Relaxed structures: Hf8C5

One point defect at a time was put into Hf8C5: C vacancy (site 1 of 3); C vacancy (site 3 of 3); Hf vacancy (4-fold site). The perfect cell has 26 atoms. Its lattice was held, and the atoms relaxed.

A neutral C vacancy (site 1 of 3) in Hf8C5 (R-3m), 26-atom cell, relaxed in PBEsol:
{"group": "C2/m", "cell": {"a": 11.271, "b": 6.507, "c": 11.223, "beta": 109.56}, "sites": [["C", "2b", 0, 0.5, 0], ["C", "2c", 0, 0, 0.5], ["C", "2d", 0, 0.5, 0.5], ["C", "4e", 0.25, 0.25, 0], ["C", "4f", 0.25, 0.25, 0.5], ["C", "4i", 0.2474, 0, 0.249], ["Hf", "4i", 0.1277, 0.5, 0.3833], ["Hf", "4i", 0.1294, 0, 0.3792], ["Hf", "4i", 0.1299, 0.5, 0.8801], ["Hf", "4i", 0.1315, 0, 0.8795], ["Hf", "8j", 0.1253, 0.2561, 0.6195], ["Hf", "8j", 0.1276, 0.2504, 0.122]]}

A neutral C vacancy (site 3 of 3) in Hf8C5 (R-3m), 26-atom cell, relaxed in PBEsol:
{"group": "R-3m", "cell": {"a": 6.507, "c": 31.726}, "sites": [["C", "3b", 0, 0, 0.5], ["C", "6c", 0, 0, 0.25], ["C", "18h", 0.0007, 0.5004, 0.7494], ["Hf", "6c", 0, 0, 0.1214], ["Hf", "6c", 0, 0, 0.3764], ["Hf", "18h", 0.0023, 0.5011, 0.3772], ["Hf", "18h", 0.0086, 0.5043, 0.1231]]}

A neutral Hf vacancy (4-fold site) in Hf8C5 (R-3m), 26-atom cell, relaxed in PBEsol:
25
Lattice="-6.5073 0 0 -3.2537 -5.6355 0 3.2537 -1.8785 10.5755" pbc="T T T"
Hf -6.506 -3.758 1.397
Hf -3.26 -3.801 1.38
Hf -4.906 -0.924 1.371
Hf -1.592 -0.912 1.38
C -8.139 -4.706 2.636
C -6.502 -1.869 2.636
C -3.256 -1.877 2.616
C -4.885 -4.694 2.68
Hf -6.517 -5.584 3.941
Hf -3.26 -5.632 3.908
Hf -4.93 -2.836 3.941
Hf -1.619 -2.822 3.891
C -0.083 -3.709 5.24
Hf -1.562 -4.697 6.674
Hf -3.27 -1.869 6.692
Hf 0.033 -1.934 6.674
C -1.622 -2.821 7.911
C -3.186 -5.675 8.004
C -0.06 -5.682 7.966
C 1.638 -2.743 7.966
Hf -4.918 -6.575 9.146
Hf 0.074 -3.8 9.089
Hf -3.273 -3.724 9.146
Hf -1.59 -6.596 9.25
C -3.234 -1.89 10.568
